Relaxed structures: InBi

Films of InBi with (100) faces were cut to different thicknesses. Each has the bulk's composition, and bare surfaces. The in-plane lattice was held at the bulk's, and all atoms relaxed.

The (100) surface of InBi (P4/nmm), 4.9 Å film, relaxed in PBEsol (VASP):
4
Lattice="4.8967 0 0 0 4.8714 0 0 0 15.4456" pbc="T T F"
In 2.448 0.006 6.404
Bi 0 2.714 6.724
Bi 2.448 2.157 8.722
In 0 4.865 9.041

The (100) surface of InBi (P4/nmm), 7.3 Å film, relaxed in PBEsol (VASP):
6
Lattice="4.8967 0 0 0 4.8714 0 0 0 17.8913" pbc="T T F"
In 2.448 0.027 6.507
Bi 0 2.693 6.697
In 0 0.055 8.946
Bi 2.448 2.303 8.946
Bi 0 2.693 11.195
In 2.448 0.027 11.384

The (100) surface of InBi (P4/nmm), 9.8 Å film, relaxed in PBEsol (VASP):
8
Lattice="4.8967 0 0 0 4.8714 0 0 0 20.3369" pbc="T T F"
In 2.448 4.789 6.566
Bi 0 2.859 6.732
Bi 2.448 2.094 8.811
In 0 0.058 9.06
In 2.448 4.814 11.277
Bi 0 2.777 11.525
Bi 2.448 2.013 13.605
In 0 0.083 13.771

The (100) surface of InBi (P4/nmm), 12.2 Å film, relaxed in PBEsol (VASP):
10
Lattice="4.8967 0 0 0 4.8714 0 0 0 22.7825" pbc="T T F"
In 2.448 4.82 6.578
Bi 0 2.915 6.676
Bi 2.448 2.097 8.845
In 0 0.019 9.068
Bi 0 2.732 11.391
In 2.448 4.848 11.391
In 0 0.019 13.714
Bi 2.448 2.097 13.937
Bi 0 2.915 16.106
In 2.448 4.82 16.205
